Cd2VO4 (C2/m)

This crystal was built from Zn2VO4 (C2/m) by replacing Zn by Mg, then replacing Mg by Cd.

HSE06: hybrid DFT (our DFT code), gave the structure
r2SCAN: meta-GGA DFT (our DFT code), relaxed for itself
optB86b-vdW+U: plane-wave DFT (VASP; U = 3.1 eV on V d), at the HSE06 geometry

Computing times, on virtual CPUs of a shared AMD EPYC server
Method | k-points | One run
HSE06 (our DFT code) | 5×3×5 | 50 s on 2 CPUs
r2SCAN (our DFT code) | 9×6×9 | 1.8 min on 1 CPU
optB86b-vdW+U (VASP) | 9×6×9 | not given
HSE12 (our DFT code) | 5×3×5 | 54 s on 2 CPUs
One run is the wall time to compute the 7-atom cell from scratch, at fixed geometry with those k-points, plus any analysis of its bands, orbitals and charges, which differs between methods. Semilocal runs correct the energies, forces and stresses of HSE06 (our DFT code) and HSE12 (our DFT code) for a coarse k-mesh, and a single run's time leaves them out.

The HSE06 k-mesh is coarse, which can put its gap about 0.05 eV off. Bulk Cd2VO4 was computed with parallel spins. At its relaxed geometry under PBEsol, the lower of two antiparallel starts ends within 15 meV per magnetic atom, so the true order is left open.

data_Cd2VO4
_symmetry_space_group_name_H-M 'C2/m'
_symmetry_Int_Tables_number 12
_cell_length_a 12.002
_cell_length_b 3.172
_cell_length_c 5.302
_cell_angle_alpha 90
_cell_angle_beta 113.63
_cell_angle_gamma 90
loop_
_atom_site_label
_atom_site_fract_x
_atom_site_fract_y
_atom_site_fract_z
O1 0.1493 0 0.2952
O2 0.451 0 0.1674
V1 0 0 0
Cd1 0.3487 0 0.4072

V has 6 O at 1.85 to 2.02 Å; Cd has 5 O at 2.09 to 2.55 Å.

At 0 K, HSE06 finds no imaginary vibration at the zone centre.

Method | Band gap (eV) | Formation energy (eV/atom) | Spin moment per atom (μB) | Volume per atom (Å³)
HSE06 | 2.69 | −1.621 | 0.14 | 13.21
r2SCAN | 0.82 | −1.723 | 0.14 | 13.21
optB86b-vdW+U | 1.36 | n/a | 0.14 | n/a

PBEsol in our DFT code disagrees on the band gap, giving 0.00 eV. The hybrid HSE12 in our DFT code disagrees on the band gap, giving 3.38 eV. PBEsol+DMFT in the program w2dynamics has no result, as its self-consistent loop didn't settle.